Magnetic moments of Ti7Pt15Ni6 (P-3m1)

The starting structure is that of TiPt3 (P-3m1), with the Pt on one of its sites replaced by Ni.

VASP relaxed the atoms and the lattice in PBE, with PBE PAW potentials (Ti_pv, Ni_pv, Pt), a 520 eV cutoff, Gaussian smearing of 0.1 eV and 6×6×2 k-points along the computed cell's own vectors. The spins are collinear and spin–orbit coupling is left out, so no moment has an orbital part. An atom's moment is the part within a sphere round it, so the atoms' moments needn't add up to the cell's.

Computing times, on virtual CPUs of a shared Intel Xeon server
Method | k-points | Work | Runs | Total CPU time
PBE (VASP) | 6×6×2 | 1 cell of 28 atoms, relaxed | 4 | 12 h
A total includes any relaxation, mostly from another method's geometry, and further runs for band edges, spin states, other properties or references, whose cells and meshes can differ.

The PBE formation energy is against the pure elements, each relaxed by the same method, and has no fitted corrections. In a test on known compounds, such values lay typically 0.05 eV per atom from measured enthalpies, and over 0.18 in one case of ten. It doesn't show whether the crystal is stable against other compounds.

The crystal is trigonal, P-3m1 (No. 164), with a = 5.496 Å, c = 15.461 Å. These and the sites are of the conventional cell, and the computed one has 28 atoms.

Element | Site | Position | Spin moment in PBE (μB)
Ti | 2c | 0, 0, 0.2681 | 0.00
Ti | 2d | 1/3, 2/3, 0.1399 | 0.00
Ti | 2d | 2/3, 1/3, 0.4301 | 0.00
Ti | 1a | 0, 0, 0 | 0.00
Ni | 6i | 0.3350, 0.1675, 0.1385 | 0.00
Pt | 6i | 0.1665, 0.3330, 0.4255 | 0.00
Pt | 6i | 0.5006, 0.0011, 0.2760 | 0.00
Pt | 3e | 0, 1/2, 0 | 0.00

Property | Method and value
Net spin moment of the 28-atom cell | PBE gives 0.00 μB
Formation energy | PBE gives −0.752 eV/atom
Volume | PBE gives 14.44 Å³ per atom

In PBE the state given has no atom with a moment of 0.1 μB or more, and no gap or one of under 0.1 eV. Its spins started with sizes of 1.5 μB on Ni. The crystal was first relaxed from a start with parallel spins, and two other patterns of signs were then tried at that geometry. Both ended with much the same moments as the first. An order that wasn't tried may lie lower. The relaxation kept the symmetry of the atoms and their starting spins. Any distortions of under 0.02 Å were then averaged out.